Relaxed structures: Rh3Ga

In Rh3Ga, every Rh atom was replaced by Ti, Co or Ni. Each began in the structure of Rh3Ga, and the atoms and the lattice relaxed within its symmetry.

Rh3Ga (I4/mmm), relaxed in PBEsol (GPAW):
{"group": "I4/mmm", "cell": {"a": 3.84, "c": 7.421}, "sites": [["Ga", "2b", 0, 0, 0.5], ["Rh", "2a", 0, 0, 0], ["Rh", "4d", 0, 0.5, 0.25]]}

Rh3Ga (I4/mmm), relaxed in LDA (SIESTA):
{"group": "I4/mmm", "cell": {"a": 3.809, "c": 7.367}, "sites": [["Ga", "2b", 0, 0, 0.5], ["Rh", "2a", 0, 0, 0], ["Rh", "4d", 0, 0.5, 0.25]]}

Ti3Ga (I4/mmm), relaxed in PBEsol (GPAW):
{"group": "I4/mmm", "cell": {"a": 3.874, "c": 8.415}, "sites": [["Ga", "2b", 0, 0, 0.5], ["Ti", "2a", 0, 0, 0], ["Ti", "4d", 0, 0.5, 0.25]]}

Co3Ga (I4/mmm), spin-polarized, relaxed in PBEsol (GPAW) (doubtful):
{"group": "I4/mmm", "cell": {"a": 3.617, "c": 6.802}, "sites": [["Co", "2a", 0, 0, 0], ["Co", "4d", 0, 0.5, 0.25], ["Ga", "2b", 0, 0, 0.5]]}

Ni3Ga (I4/mmm), relaxed in LDA (SIESTA):
{"group": "I4/mmm", "cell": {"a": 3.6, "c": 6.61}, "sites": [["Ga", "2b", 0, 0, 0.5], ["Ni", "2a", 0, 0, 0], ["Ni", "4d", 0, 0.5, 0.25]]}

Co3Ga (I4/mmm), held on the lattice of Rh3Ga, spin-polarized, relaxed in PBEsol (GPAW):
{"group": "I4/mmm", "cell": {"a": 3.84, "c": 7.42}, "sites": [["Co", "2a", 0, 0, 0], ["Co", "4d", 0, 0.5, 0.25], ["Ga", "2b", 0, 0, 0.5]]}

Co3Ga (I4/mmm), held on the lattice of Rh3Ga, spin-polarized, relaxed in r2SCAN (VASP):
{"group": "I4/mmm", "cell": {"a": 3.853, "c": 7.427}, "sites": [["Co", "2a", 0, 0, 0], ["Co", "4d", 0, 0.5, 0.25], ["Ga", "2b", 0, 0, 0.5]]}
